Relaxed structures: Sn2Si5C4Ge3

In Sn2Si5C4Ge3 at 1 GPa, every Sn atom was replaced by Zr, Nb or Pb. Each began in the structure of Sn2Si5C4Ge3, and the atoms and the lattice relaxed at 1 GPa within its symmetry.

Sn2Si5C4Ge3 (R3m), at 1 GPa, relaxed in r2SCAN (VASP):
{"group": "R3m", "cell": {"a": 3.194, "c": 78.453}, "sites": [["C", "3a", 0, 0, 0.1475], ["C", "3a", 0, 0, 0.2911], ["C", "3a", 0, 0, 0.8456], ["C", "3a", 0, 0, 0.9977], ["Ge", "3a", 0, 0, 0.4429], ["Ge", "3a", 0, 0, 0.5851], ["Ge", "3a", 0, 0, 0.7078], ["Si", "3a", 0, 0, 0.0206], ["Si", "3a", 0, 0, 0.1724], ["Si", "3a", 0, 0, 0.4738], ["Si", "3a", 0, 0, 0.6165], ["Si", "3a", 0, 0, 0.7551], ["Sn", "3a", 0, 0, 0.3188], ["Sn", "3a", 0, 0, 0.8749]]}

Sn2Si5C4Ge3 (R3m), at 1 GPa, relaxed in PBEsol (VASP):
{"group": "R3m", "cell": {"a": 3.176, "c": 76.786}, "sites": [["C", "3a", 0, 0, 0.0017], ["C", "3a", 0, 0, 0.1539], ["C", "3a", 0, 0, 0.7093], ["C", "3a", 0, 0, 0.8527], ["Ge", "3a", 0, 0, 0.2902], ["Ge", "3a", 0, 0, 0.4162], ["Ge", "3a", 0, 0, 0.5582], ["Si", "3a", 0, 0, 0.2468], ["Si", "3a", 0, 0, 0.384], ["Si", "3a", 0, 0, 0.5265], ["Si", "3a", 0, 0, 0.8273], ["Si", "3a", 0, 0, 0.9783], ["Sn", "3a", 0, 0, 0.124], ["Sn", "3a", 0, 0, 0.681]]}

Zr2Si5C4Ge3 (R3m), at 1 GPa, relaxed in r2SCAN (VASP):
{"group": "R3m", "cell": {"a": 3.201, "c": 74.478}, "sites": [["C", "3a", 0, 0, 0.0051], ["C", "3a", 0, 0, 0.1487], ["C", "3a", 0, 0, 0.7159], ["C", "3a", 0, 0, 0.8483], ["Ge", "3a", 0, 0, 0.2925], ["Ge", "3a", 0, 0, 0.4222], ["Ge", "3a", 0, 0, 0.5549], ["Si", "3a", 0, 0, 0.2437], ["Si", "3a", 0, 0, 0.3895], ["Si", "3a", 0, 0, 0.5222], ["Si", "3a", 0, 0, 0.8219], ["Si", "3a", 0, 0, 0.981], ["Zr", "3a", 0, 0, 0.1188], ["Zr", "3a", 0, 0, 0.6852]]}

Zr2Si5C4Ge3 (R3m), at 1 GPa, relaxed in PBEsol (VASP):
{"group": "R3m", "cell": {"a": 3.171, "c": 73.358}, "sites": [["C", "3a", 0, 0, 0.0037], ["C", "3a", 0, 0, 0.1493], ["C", "3a", 0, 0, 0.7153], ["C", "3a", 0, 0, 0.8494], ["Ge", "3a", 0, 0, 0.289], ["Ge", "3a", 0, 0, 0.4222], ["Ge", "3a", 0, 0, 0.5568], ["Si", "3a", 0, 0, 0.2467], ["Si", "3a", 0, 0, 0.3888], ["Si", "3a", 0, 0, 0.5235], ["Si", "3a", 0, 0, 0.8227], ["Si", "3a", 0, 0, 0.9791], ["Zr", "3a", 0, 0, 0.1193], ["Zr", "3a", 0, 0, 0.6842]]}

Nb2Si5C4Ge3 (R3m), at 1 GPa, relaxed in r2SCAN (VASP):
{"group": "R3m", "cell": {"a": 3.11, "c": 72.869}, "sites": [["C", "3a", 0, 0, 0.1502], ["C", "3a", 0, 0, 0.2844], ["C", "3a", 0, 0, 0.851], ["C", "3a", 0, 0, 0.9945], ["Ge", "3a", 0, 0, 0.4425], ["Ge", "3a", 0, 0, 0.5768], ["Ge", "3a", 0, 0, 0.7179], ["Nb", "3a", 0, 0, 0.3147], ["Nb", "3a", 0, 0, 0.8805], ["Si", "3a", 0, 0, 0.02], ["Si", "3a", 0, 0, 0.1776], ["Si", "3a", 0, 0, 0.4762], ["Si", "3a", 0, 0, 0.6111], ["Si", "3a", 0, 0, 0.7526]]}

Nb2Si5C4Ge3 (R3m), at 1 GPa, relaxed in PBEsol (VASP):
{"group": "R3m", "cell": {"a": 3.091, "c": 72.638}, "sites": [["C", "3a", 0, 0, 0.0051], ["C", "3a", 0, 0, 0.1487], ["C", "3a", 0, 0, 0.7153], ["C", "3a", 0, 0, 0.8496], ["Ge", "3a", 0, 0, 0.2832], ["Ge", "3a", 0, 0, 0.4231], ["Ge", "3a", 0, 0, 0.5576], ["Nb", "3a", 0, 0, 0.1194], ["Nb", "3a", 0, 0, 0.6852], ["Si", "3a", 0, 0, 0.2484], ["Si", "3a", 0, 0, 0.3887], ["Si", "3a", 0, 0, 0.5238], ["Si", "3a", 0, 0, 0.8224], ["Si", "3a", 0, 0, 0.9795]]}

Pb2Si5C4Ge3 (R3m), at 1 GPa, relaxed in r2SCAN (VASP):
{"group": "R3m", "cell": {"a": 3.221, "c": 79.291}, "sites": [["C", "3a", 0, 0, 0.1473], ["C", "3a", 0, 0, 0.2892], ["C", "3a", 0, 0, 0.8449], ["C", "3a", 0, 0, 0.9995], ["Ge", "3a", 0, 0, 0.4432], ["Ge", "3a", 0, 0, 0.5843], ["Ge", "3a", 0, 0, 0.7089], ["Pb", "3a", 0, 0, 0.3187], ["Pb", "3a", 0, 0, 0.8755], ["Si", "3a", 0, 0, 0.0218], ["Si", "3a", 0, 0, 0.172], ["Si", "3a", 0, 0, 0.4738], ["Si", "3a", 0, 0, 0.6153], ["Si", "3a", 0, 0, 0.7557]]}

Pb2Si5C4Ge3 (R3m), at 1 GPa, relaxed in PBEsol (VASP):
{"group": "R3m", "cell": {"a": 3.2, "c": 77.609}, "sites": [["C", "3a", 0, 0, 0.0002], ["C", "3a", 0, 0, 0.147], ["C", "3a", 0, 0, 0.2887], ["C", "3a", 0, 0, 0.8452], ["Ge", "3a", 0, 0, 0.4421], ["Ge", "3a", 0, 0, 0.583], ["Ge", "3a", 0, 0, 0.7112], ["Pb", "3a", 0, 0, 0.3188], ["Pb", "3a", 0, 0, 0.8765], ["Si", "3a", 0, 0, 0.023], ["Si", "3a", 0, 0, 0.1723], ["Si", "3a", 0, 0, 0.4735], ["Si", "3a", 0, 0, 0.6147], ["Si", "3a", 0, 0, 0.7538]]}
